Relaxed structures: CuHg2AlSe4

In CuHg2AlSe4, every Al atom was replaced by Sc, Ga or In. Each began in the structure of CuHg2AlSe4, and the atoms and the lattice relaxed within its symmetry.

CuHg2AlSe4 (I-4), relaxed in ωB97X (VASP):
{"group": "I-4", "cell": {"a": 5.913, "c": 11.724}, "sites": [["Al", "2c", 0, 0.5, 0.25], ["Cu", "2a", 0, 0, 0], ["Hg", "2b", 0, 0, 0.5], ["Hg", "2d", 0, 0.5, 0.75], ["Se", "8g", 0.2154, 0.2561, 0.1269]]}

CuHg2ScSe4 (I-4), relaxed in PBEsol (our DFT code):
{"group": "I-4", "cell": {"a": 5.929, "c": 11.829}, "sites": [["Cu", "2a", 0, 0, 0], ["Hg", "2b", 0, 0, 0.5], ["Hg", "2d", 0, 0.5, 0.75], ["Sc", "2c", 0, 0.5, 0.25], ["Se", "8g", 0.2233, 0.2366, 0.1184]]}

CuHg2ScSe4 (I-4), relaxed in HSE06 (VASP):
{"group": "I-4", "cell": {"a": 5.996, "c": 11.972}, "sites": [["Cu", "2a", 0, 0, 0], ["Hg", "2b", 0, 0, 0.5], ["Hg", "2d", 0, 0.5, 0.75], ["Sc", "2c", 0, 0.5, 0.25], ["Se", "8g", 0.2269, 0.2407, 0.1203]]}

CuHg2ScSe4 (I-4), relaxed in ωB97X (VASP):
{"group": "I-4", "cell": {"a": 6.021, "c": 12.018}, "sites": [["Cu", "2a", 0, 0, 0], ["Hg", "2b", 0, 0, 0.5], ["Hg", "2d", 0, 0.5, 0.75], ["Sc", "2c", 0, 0.5, 0.25], ["Se", "8g", 0.2293, 0.2433, 0.1215]]}

CuHg2GaSe4 (I-4), relaxed in HSE06 (VASP):
{"group": "I-4", "cell": {"a": 5.911, "c": 11.654}, "sites": [["Cu", "2a", 0, 0, 0], ["Ga", "2c", 0, 0.5, 0.25], ["Hg", "2b", 0, 0, 0.5], ["Hg", "2d", 0, 0.5, 0.75], ["Se", "8g", 0.2149, 0.2518, 0.1247]]}

CuHg2GaSe4 (I-4), relaxed in ωB97X (VASP):
{"group": "I-4", "cell": {"a": 5.924, "c": 11.721}, "sites": [["Cu", "2a", 0, 0, 0], ["Ga", "2c", 0, 0.5, 0.25], ["Hg", "2b", 0, 0, 0.5], ["Hg", "2d", 0, 0.5, 0.75], ["Se", "8g", 0.2168, 0.2545, 0.126]]}

CuHg2InSe4 (I-4), relaxed in PBEsol (our DFT code):
{"group": "I-4", "cell": {"a": 5.969, "c": 11.829}, "sites": [["Cu", "2a", 0, 0, 0], ["Hg", "2b", 0, 0, 0.5], ["Hg", "2d", 0, 0.5, 0.75], ["In", "2c", 0, 0.5, 0.25], ["Se", "8g", 0.2262, 0.2333, 0.1167]]}

CuHg2InSe4 (I-4), relaxed in HSE06 (VASP):
{"group": "I-4", "cell": {"a": 6.023, "c": 11.977}, "sites": [["Cu", "2a", 0, 0, 0], ["Hg", "2b", 0, 0, 0.5], ["Hg", "2d", 0, 0.5, 0.75], ["In", "2c", 0, 0.5, 0.25], ["Se", "8g", 0.2283, 0.2391, 0.1193]]}

CuHg2InSe4 (I-4), relaxed in LDA (CP2K):
{"group": "I-4", "cell": {"a": 5.924, "c": 11.751}, "sites": [["Cu", "2a", 0, 0, 0], ["Hg", "2b", 0, 0, 0.5], ["Hg", "2d", 0, 0.5, 0.75], ["In", "2c", 0, 0.5, 0.25], ["Se", "8g", 0.2268, 0.2333, 0.1167]]}

CuHg2ScSe4 (I-4), held on the lattice of CuHg2AlSe4, relaxed in r2SCAN (our DFT code):
{"group": "I-4", "cell": {"a": 5.915, "c": 11.538}, "sites": [["Cu", "2a", 0, 0, 0], ["Hg", "2b", 0, 0, 0.5], ["Hg", "2d", 0, 0.5, 0.75], ["Sc", "2c", 0, 0.5, 0.25], ["Se", "8g", 0.2237, 0.2369, 0.1185]]}

CuHg2ScSe4 (I-4), held on the lattice of CuHg2AlSe4, relaxed in PBEsol (our DFT code):
{"group": "I-4", "cell": {"a": 5.867, "c": 11.498}, "sites": [["Cu", "2a", 0, 0, 0], ["Hg", "2b", 0, 0, 0.5], ["Hg", "2d", 0, 0.5, 0.75], ["Sc", "2c", 0, 0.5, 0.25], ["Se", "8g", 0.2238, 0.236, 0.1181]]}

CuHg2ScSe4 (I-4), held on the lattice of CuHg2AlSe4, relaxed in HSE06 (VASP):
{"group": "I-4", "cell": {"a": 5.9, "c": 11.66}, "sites": [["Cu", "2a", 0, 0, 0], ["Hg", "2b", 0, 0, 0.5], ["Hg", "2d", 0, 0.5, 0.75], ["Sc", "2c", 0, 0.5, 0.25], ["Se", "8g", 0.2265, 0.239, 0.1195]]}

CuHg2ScSe4 (I-4), held on the lattice of CuHg2AlSe4, relaxed in ωB97X (VASP):
{"group": "I-4", "cell": {"a": 5.913, "c": 11.724}, "sites": [["Cu", "2a", 0, 0, 0], ["Hg", "2b", 0, 0, 0.5], ["Hg", "2d", 0, 0.5, 0.75], ["Sc", "2c", 0, 0.5, 0.25], ["Se", "8g", 0.2281, 0.2411, 0.1205]]}
